Monoclinic Ti2MoC from first principles

Ti2MoC was derived from Ti2NbC (C2/m) by replacing Nb by Mo.

r2SCAN: meta-GGA DFT (our DFT code), gave the structure
HSE06: hybrid DFT (our DFT code), relaxed for itself

Computing times, on virtual CPUs of a shared AMD EPYC server
Method | k-points | One run
r2SCAN (our DFT code) | 14×14×5 | 60 s on 1 CPU
r2SCAN (VASP) | 14×14×5 | not given
revTPSS (VASP) | 14×14×5 | not given
MS-B86bl (VASP) | 14×14×5 | not given
HSE06 (our DFT code) | 11×11×4 | 62 s on 2 CPUs
HISS (our DFT code) | 11×11×4 | 67 s on 2 CPUs
RPA@r2SCAN (VASP) | n/a | not given
One run is the wall time to compute the 4-atom cell from scratch, at fixed geometry with those k-points, plus any analysis of its bands, orbitals and charges, which differs between methods. The RPA's time for a cell covers about twenty starts of its program, on the primitive cell and several k-meshes, which count as one run.

The formation energy's elemental references include diamond-cubic C. The plasma energy is the unscreened one, from the bands' slopes on the Fermi surface, which was sampled on a fine grid of its own, and not on the k-mesh. It is not the plasmon's energy, which is shifted by transitions between bands. Among metals that have been measured, Drude fits to optical data mostly come within 10% of such values for simple and noble metals. They are up to about 40% lower for transition metals and their compounds, and lower still for strongly correlated ones. The mean over directions is a root mean square. The product ρλ of resistivity and mean free path follows from the Fermi surface alone, which was sampled on a fine grid of its own, and not on the k-mesh. It assumes one mean free path λ for all electrons, and gives neither ρ nor λ by itself. The smaller it is, the less resistivity a thin film's or wire's surfaces add. As a guide to real films it is rough: among metals that have been measured, fits to resistivity against thickness match it for some, and are larger for most, at times tenfold. The mean over directions is a harmonic one. HSE06 tends to make a metal's bands too wide and its moments too large, so a GGA is often nearer to measurement.

The crystal is monoclinic (C2/m). Its primitive cell in POSCAR format:
Ti2MoC
1.0
2.5228 -1.5566 -0.0013
2.5228 1.5566 -0.0013
-1.7557 0 6.7399
C Ti Mo
1 2 1
Direct
0 0 0.5
0.3972 0.3972 0.6798
0.6028 0.6028 0.3202
0 0 0

Method | Formation energy (eV/atom) | Volume per atom (Å³) | Drude plasma energy (mean over directions), in eV | Resistivity times mean free path, ρλ (mean over directions), in 10⁻¹⁶ Ω m²
r2SCAN | −0.488 | 13.23 | 4.45 | 10.6
HSE06 | −0.461 | 13.03 | n/a | n/a

It has no band gap in r2SCAN, and the states at the Fermi level are mainly Ti d and Mo d. It has none in HSE06 or HISS either.

At 0 K, r2SCAN finds no imaginary vibration at the zone centre, though HSE06 finds it unstable against strain. The RPA's numerical error is about 5 meV per atom in a crystal with a clear gap and 15 in one without, or at times three times that, so it doesn't resolve smaller differences. In RPA@r2SCAN (VASP), at the r2SCAN geometry, this crystal's formation energy from the elements is −0.388 eV/atom.